Trigonal WHfSi3C5 from first principles

WHfSi3C5 was built from WTiSi3C5 (P3m1; itself made from SiC by substitution) by replacing Ti by Hf.

Method
The geometry is from r2SCAN (VASP, 520 eV cutoff) under symmetry constraints. Single-point runs followed with the hybrid HSE06 (VASP) and RPA@r2SCAN (VASP). Values from PBEsol (VASP) follow a separate relaxation.

Computing times, on virtual CPUs of a shared AMD EPYC server
Method | k-points | One run
r2SCAN (VASP) | 11×11×2 | not given
r2SCAN (GPAW) | 11×11×2 | 7.4 min on 2 CPUs
PBEsol (VASP) | 11×11×2 | not given
LAK (VASP) | 11×11×2 | not given
HSE06 (VASP) | 16×16×4 | not given
RPA@r2SCAN (VASP) | n/a | not given
One run is the wall time to compute the 10-atom cell from scratch, at fixed geometry with those k-points, plus any analysis of its bands, orbitals and charges, which differs between methods. HSE06 (VASP) takes its exact exchange from every second k-point along each axis. The RPA's time for a cell covers about twenty starts of its program, on the primitive cell and several k-meshes, which count as one run.

The formation energy's elemental references include diamond-cubic C. The RPA's numerical error is about 5 meV per atom in a crystal with a clear gap and 15 in one without, or at times three times that, so it doesn't resolve smaller differences. HSE06 tends to make a metal's bands too wide and its moments too large, so a GGA is often nearer to measurement. The density of states is a broadened average over interpolated bands, and can be 20% or more from the value at the Fermi level itself.

Structure
data_WHfSi3C5
_symmetry_space_group_name_H-M 'P3m1'
_symmetry_Int_Tables_number 156
_cell_length_a 3.171
_cell_length_b 3.171
_cell_length_c 13.699
_cell_angle_alpha 90
_cell_angle_beta 90
_cell_angle_gamma 120
loop_
_atom_site_label
_atom_site_fract_x
_atom_site_fract_y
_atom_site_fract_z
C1 0 0 0.9444
C2 0.6667 0.3333 0.3462
C3 0.3333 0.6667 0.1635
C4 0 0 0.5272
C5 0.3333 0.6667 0.7627
Si1 0 0 0.3901
Si2 0 0 0.8025
Si3 0.6667 0.3333 0.2066
Hf1 0.3333 0.6667 0.5973
W1 0.3333 0.6667 0.0095

Properties
Property | Method and value
Formation energy (eV/atom) | r2SCAN gives 0.014, PBEsol gives 0.106, RPA@r2SCAN gives 0.086
Volume per atom (Å³) | r2SCAN gives 11.93, PBEsol gives 11.84
Density of states at E_F (states/eV per atom) | r2SCAN gives 0.31, HSE06 gives 0.24, PBEsol gives 0.34

It has no band gap in r2SCAN. It has none in HSE06 either.

Stability
At 0 K, the machine-learned potential PET-OMat-S finds no imaginary vibration in a supercell of 40 atoms.